Relaxed structures: ZnSiPBi

In ZnSiPBi, every Bi atom was replaced by As or Sb. Each began in the structure of ZnSiPBi, and the atoms and the lattice relaxed within its symmetry.

ZnSiPSb (R3m), held on the lattice of ZnSiPBi, relaxed in PBE (GPAW):
{"group": "R3m", "cell": {"a": 4.069, "c": 21.055}, "sites": [["P", "3a", 0, 0, 0.3755], ["Sb", "3a", 0, 0, 0.8791], ["Si", "3a", 0, 0, 0.004], ["Zn", "3a", 0, 0, 0.4914]]}
